Cubic VMnFeGa from first principles

The starting structure is a calculated one from the Open Quantum Materials Database.

Method
We optimised the atoms and lattice with plane-wave r2SCAN in our DFT code, keeping the symmetry. For comparison we relaxed it with PBEsol (our DFT code) and the machine-learned potential PET-OMat-S.

Computing times, on virtual CPUs of a shared AMD EPYC server
Method | k-points | One run
r2SCAN (our DFT code) | 12×12×12 | 49 s on 1 CPU
r2SCAN (VASP) | 12×12×12 | not given
PBEsol (our DFT code) | 12×12×12 | 35 s on 1 CPU
r2SCAN+rVV10 (our DFT code) | 12×12×12 | 55 s on 1 CPU
PET-OMat-S | n/a | under 1 s on 1 CPU
PBEsol+DMFT (w2dynamics) | 10×10×10 | not given
One run is the wall time to compute the 4-atom cell from scratch, at fixed geometry with those k-points, plus any analysis of its bands, orbitals and charges, which differs between methods. DMFT's k-points and times are for primitive cells, which can have fewer atoms, and one run covers its bands and all the iterations of its loop.

r2SCAN tends to overstate a metal's moments. The formation energy's elemental references include antiferromagnetic fcc Mn. The density of states is a broadened average over interpolated bands, and can be 20% or more from the value at the Fermi level itself. Bulk VMnFeGa was computed with parallel spins. At its relaxed geometry under PBEsol, one antiparallel start ends within 15 meV per magnetic atom, so the true order is left open. That test may not hold for r2SCAN, which finds much larger moments.

Structure
The crystal is cubic (F-43m). Its primitive cell in POSCAR format:
VMnFeGa
1.0
0 2.9852 2.9852
2.9852 0 2.9852
2.9852 2.9852 0
V Mn Fe Ga
1 1 1 1
Direct
0 0 0
0.75 0.75 0.75
0.25 0.25 0.25
0.5 0.5 0.5

Properties
Property | r2SCAN | PBEsol | PET-OMat-S
Formation energy (eV/atom) | n/a | −0.297 | −0.251
Spin moment per atom (μB) | n/a | 0.23 | n/a
Volume per atom (Å³) | n/a | 11.48 | 12.00
Bulk modulus (GPa) | n/a | 235 | 193
Density of states at E_F (states/eV per atom) | n/a | 0.69 | n/a
Shear modulus (GPa) | n/a | 118 | 94
Debye temperature from elasticity (K) | n/a | 553 | 498
Highest phonon at Γ (cm⁻¹) | n/a | 282 | 267

The hybrid HSE06 in our DFT code has no result, as its electronic state failed the program's own checks. Dynamical mean-field theory (PBEsol+DMFT in w2dynamics; U = 6.6 eV and J = 0.82 eV on Fe d; U = 6 eV and J = 0.76 eV on Mn d; U = 4.9 eV and J = 0.64 eV on V d) describes the paramagnet at 600 K. Such results depend on U and J. The paramagnet is a metal whose quasiparticles are damped, so its mass enhancement is rough. It has a mass enhancement of 2.1 and unscreened d moments of up to 1.3 μB.

Experiment
A sample of this composition has been made, with a cell that fits Fm-3m (Gupta et al., 2023).

Stability
At 0 K, PBEsol finds no imaginary vibration at the zone centre.